Computed properties of Y2NiAl4Si2 (I4/mmm)

The starting structure is a calculated one, made by putting other elements into a structure from the Materials Project or the Crystallography Open Database and relaxing it with the learned potential PET-OMat.

Our DFT code relaxed the cell in r2SCAN, with our DFT code's soft PAW datasets, plane waves to 500 eV, Gaussian smearing of 0.1 eV. A copy was also relaxed with PBEsol (our DFT code) and the machine-learned potential PET-OMat-S.

Computing times, on virtual CPUs of a shared AMD EPYC server
Method | k-points | One run
r2SCAN (our DFT code) | 8×8×8 | 60 s on 1 CPU
r2SCAN (VASP) | 8×8×8 | not given
PBEsol (our DFT code) | 8×8×8 | 42 s on 1 CPU
r2SCAN (our DFT code, second run) | 8×8×8 | 44 s on 1 CPU
HSE06 (our DFT code) | 8×8×8 | 91 s on 8 CPUs
PET-OMat-S | n/a | under 1 s on 1 CPU
One run is the wall time to compute the 9-atom cell from scratch, at fixed geometry with those k-points, plus any analysis of its bands, orbitals and charges, which differs between methods.

The properties listed below are for a state with no moment on Ni. The density of states is a broadened average over interpolated bands, and can be 20% or more from the value at the Fermi level itself.

data_Y2NiAl4Si2
_symmetry_space_group_name_H-M 'I4/mmm'
_symmetry_Int_Tables_number 139
_cell_length_a 4.1
_cell_length_b 4.1
_cell_length_c 19.186
_cell_angle_alpha 90
_cell_angle_beta 90
_cell_angle_gamma 90
loop_
_atom_site_label
_atom_site_fract_x
_atom_site_fract_y
_atom_site_fract_z
Al1 0 0.5 0.0679
Si1 0 0 0.3407
Ni1 0 0 0
Y1 0 0 0.1871

Property | r2SCAN | PBEsol | PET-OMat-S
Formation energy (eV/atom) | −0.662 | −0.655 | −0.612
Volume per atom (Å³) | 17.92 | 17.61 | 18.06
Bulk modulus (GPa) | n/a | 101 | 93
Density of states at E_F (states/eV per atom) | 0.35 | 0.35 | n/a
Shear modulus (GPa) | n/a | 71 | 56
Debye temperature from elasticity (K) | n/a | 519 | 465
Highest phonon at Γ (cm⁻¹) | n/a | 403 | 375

It has no band gap in r2SCAN. It has none in HSE06 either. With 11×11×11 k-points in place of 8×8×8, r2SCAN gives a density of states at E_F of 0.31 states/eV per atom.

At 0 K, PBEsol finds no imaginary vibration at the zone centre.